Relaxed structures: IrGe

Films of IrGe with (001) faces were cut to different thicknesses. Each has the bulk's composition, and bare surfaces. The in-plane lattice was held at the bulk's, and all atoms relaxed.

The (001) surface of IrGe (Pnma), 6.3 Å film, relaxed in r2SCAN (VASP):
8
Lattice="5.5735 0 0 0 3.5786 0 0 0 18.2683" pbc="T T F"
Ge 4.18 2.684 6.668
Ir 0.028 0.895 7.535
Ir 2.756 0.895 7.534
Ge 1.394 2.684 8.704
Ge 4.179 0.895 9.564
Ir 2.817 2.684 10.734
Ir 5.546 2.684 10.733
Ge 1.394 0.895 11.601

The (001) surface of IrGe (Pnma), 6.3 Å film, relaxed in PBEsol (VASP):
8
Lattice="5.5543 0 0 0 3.5614 0 0 0 18.2683" pbc="T T F"
Ge 4.165 2.671 6.662
Ir 0.032 0.89 7.537
Ir 2.744 0.89 7.538
Ge 1.389 2.671 8.707
Ge 4.166 0.89 9.561
Ir 2.81 2.671 10.731
Ir 5.522 2.671 10.731
Ge 1.389 0.89 11.606

The (001) surface of IrGe (Pnma), 6.3 Å film, relaxed in rev-vdW-DF2 (CP2K):
8
Lattice="5.5831 0 0 0 3.661 0 0 0 18.2683" pbc="T T F"
Ge 4.188 2.746 6.627
Ir 0.033 0.915 7.523
Ir 2.76 0.915 7.524
Ge 1.395 2.746 8.688
Ge 4.188 0.915 9.581
Ir 2.823 2.746 10.745
Ir 5.55 2.746 10.745
Ge 1.395 0.915 11.641

The (001) surface of IrGe (Pnma), 9.4 Å film, relaxed in r2SCAN (VASP):
12
Lattice="5.5735 0 0 0 3.5786 0 0 0 21.3936" pbc="T T F"
Ge 4.393 2.684 6.686
Ir 2.819 0.895 7.391
Ir 0.071 0.895 7.752
Ge 1.652 2.684 8.617
Ge 3.951 0.895 9.591
Ir 0.01 2.684 10.509
Ir 2.797 2.684 10.884
Ge 1.164 0.895 11.803
Ge 4.439 2.684 12.776
Ir 2.858 0.895 13.641
Ir 0.032 0.895 14.003
Ge 1.606 2.684 14.707

The (001) surface of IrGe (Pnma), 9.4 Å film, relaxed in PBEsol (VASP):
12
Lattice="5.5543 0 0 0 3.5614 0 0 0 21.3936" pbc="T T F"
Ge 4.392 2.671 6.699
Ir 2.806 0.89 7.385
Ir 0.08 0.89 7.791
Ge 1.667 2.671 8.634
Ge 3.91 0.89 9.602
Ir 5.55 2.671 10.479
Ir 2.773 2.671 10.915
Ge 1.133 0.89 11.792
Ge 4.444 2.671 12.76
Ir 2.857 0.89 13.603
Ir 0.029 0.89 14.008
Ge 1.615 2.671 14.694

The (001) surface of IrGe (Pnma), 9.4 Å film, relaxed in rev-vdW-DF2 (CP2K):
12
Lattice="5.5831 0 0 0 3.661 0 0 0 21.3936" pbc="T T F"
Ge 4.404 2.746 6.637
Ir 2.827 0.915 7.385
Ir 0.072 0.915 7.719
Ge 1.635 2.746 8.585
Ge 3.98 0.915 9.604
Ir 0.001 2.746 10.517
Ir 2.792 2.746 10.877
Ge 1.188 0.915 11.79
Ge 4.426 2.746 12.809
Ir 2.863 0.915 13.674
Ir 0.036 0.915 14.008
Ge 1.613 2.746 14.756

The (001) surface of IrGe (Pnma), 12.5 Å film, relaxed in r2SCAN (VASP):
16
Lattice="5.5735 0 0 0 3.5786 0 0 0 24.5188" pbc="T T F"
Ge 4.41 2.684 6.684
Ir 2.829 0.895 7.377
Ir 0.078 0.895 7.77
Ge 1.682 2.684 8.615
Ge 3.92 0.895 9.602
Ir 0.014 2.684 10.44
Ir 2.791 2.684 10.909
Ge 1.096 0.895 11.776
Ge 4.478 2.684 12.743
Ir 2.783 0.895 13.61
Ir 5.56 0.895 14.079
Ge 1.654 2.684 14.917
Ge 3.891 0.895 15.904
Ir 5.495 2.684 16.749
Ir 2.744 2.684 17.142
Ge 1.164 0.895 17.835

The (001) surface of IrGe (Pnma), 12.5 Å film, relaxed in PBEsol (VASP):
16
Lattice="5.5543 0 0 0 3.5614 0 0 0 24.5188" pbc="T T F"
Ge 4.414 2.671 6.705
Ir 2.828 0.89 7.386
Ir 0.094 0.89 7.809
Ge 1.697 2.671 8.638
Ge 3.897 0.89 9.623
Ir 0.001 2.671 10.428
Ir 2.767 2.671 10.936
Ge 1.078 0.89 11.777
Ge 4.477 2.671 12.742
Ir 2.788 0.89 13.583
Ir 5.554 0.89 14.091
Ge 1.657 2.671 14.896
Ge 3.857 0.89 15.881
Ir 5.46 2.671 16.71
Ir 2.726 2.671 17.132
Ge 1.14 0.89 17.814

The (001) surface of IrGe (Pnma), 12.5 Å film, relaxed in rev-vdW-DF2 (CP2K):
16
Lattice="5.5831 0 0 0 3.661 0 0 0 24.5188" pbc="T T F"
Ge 4.437 2.746 6.626
Ir 2.84 0.915 7.363
Ir 0.081 0.915 7.751
Ge 1.681 2.746 8.575
Ge 3.941 0.915 9.613
Ir 0.018 2.746 10.429
Ir 2.794 2.746 10.903
Ge 1.111 0.915 11.752
Ge 4.473 2.746 12.767
Ir 2.789 0.915 13.616
Ir 5.565 0.915 14.09
Ge 1.642 2.746 14.906
Ge 3.902 0.915 15.944
Ir 5.502 2.746 16.768
Ir 2.743 2.746 17.156
Ge 1.146 0.915 17.892
